Monoclinic NaCr3Ni2O8 from first principles

The starting structure is that of LiCr3Fe2O8 (R3m), with Fe replaced by Ni, and Li replaced by Na.

Method
VASP relaxed the atoms and the lattice in PBE+U, with PBE PAW potentials (O, Na_pv, Cr_pv, Ni_pv), a 520 eV cutoff, Gaussian smearing of 0.05 eV, U = 3.7 eV on Cr d, U = 6.2 eV on Ni d and 5×5×5 k-points along the computed cell's own vectors. r2SCAN was run once at that geometry, with no U, from the same starting spins. Its potential for Cr has the 3p shell in the core. The spins are collinear and spin–orbit coupling is left out, so no moment has an orbital part. An atom's moment is the part within a sphere round it, so the atoms' moments needn't add up to the cell's. In a test, such moments on V to Ni lay typically 0.2 to 0.4 μB from measured ordered moments. In a test, a search of spin orders like the one below ended with antiparallel spins for three in four known antiferromagnets, and with parallel ones for seven in eight ferromagnets.

Computing times, on virtual CPUs of a shared server
Method | k-points | Work | Runs | Total CPU time
PBE+U (VASP) | 5×5×5 | 1 cell of 14 atoms, relaxed | 34 | 23 h
r2SCAN (VASP) | 5×5×5 | 1 cell of 14 atoms, fixed geometry | 1 | 2.4 h
A total includes any relaxation, mostly from another method's geometry, and further runs for band edges, spin states, other properties or references, whose cells and meshes can differ.

The PBE+U formation energy is against the pure elements, each relaxed by the same method but with no U on Cr or Ni. It includes the fitted corrections of Wang et al. (2021) that the Materials Project uses: −0.687 eV for each O, −1.999 eV for each Cr and −2.541 eV for each Ni. In a test on known compounds, such values lay typically 0.05 eV per atom from measured enthalpies, and over 0.18 in one case of ten. It doesn't show whether the crystal is stable against other compounds.

Structure
The crystal is monoclinic, Cm (No. 8), with a = 10.442 Å, b = 5.971 Å, c = 6.144 Å, β = 125.9°. These and the sites are of the conventional cell, and the computed one has 14 atoms.

Element | Site | Position | Spin moment in PBE+U (μB) | Spin moment in r2SCAN (μB)
O | 4b | 0.0986, 0.2835, 0.5917 | −0.11 | −0.05
O | 2a | 0.3743, 0, 0.5671 | −0.08 | −0.03
O | 2a | 0.3909, 0, 0.1727 | −0.03 | −0.03
O | 2a | 0.8705, 0, 0.5926 | −0.04 | −0.12
O | 4b | 0.1434, 0.2690, 0.1444 | −0.05 | −0.13
O | 2a | 0.8745, 0, 0.1616 | −0.04 | −0.11
Na | 2a | 0.2510, 0, 0.7485 | 0.00 | 0.00
Cr | 4b | 0.3798, 0.2452, 0.3759 | 2.28 | 2.48
Cr | 2a | 0.6251, 0, 0.3725 | 2.96 | 2.82
Ni | 2a | 0.0030, 0, 0.0005 | −1.80 | −1.72
Ni | 2a | 0.6248, 0, 0.8755 | 1.73 | 1.48

Results
Net spin moment of the 14-atom cell: PBE+U gives 7.00 μB, r2SCAN gives 7.00 μB
Formation energy: PBE+U gives −1.840 eV/atom
Volume: PBE+U gives 11.08 Å³ per atom

In PBE+U the state given has antiparallel spins that don't cancel, and a gap at the computed k-points. Its spins started with sizes of 4 μB on Cr and 1 μB on Ni. The crystal was first relaxed from a start with parallel spins, and two other patterns of signs were then tried at that geometry. The lower lay 87 meV per atom of Cr or Ni below the first state, so it was relaxed in its turn and was taken further. The first had parallel spins, with a net moment of 12.97 μB for this cell. An order that wasn't tried may lie lower. While the symmetry was kept, the lowest of these states had partly filled d levels and no gap. So it was relaxed again with no symmetry, which lets the d orbitals fill otherwise. That lowered it by 48 meV per atom, and gave the structure and values here. The orders weren't compared again. Any distortions of under 0.02 Å were then averaged out. The crystal started in the space group R3m and ended in Cm. That change may belong to this one state at 0 K, and need not be seen in a sample.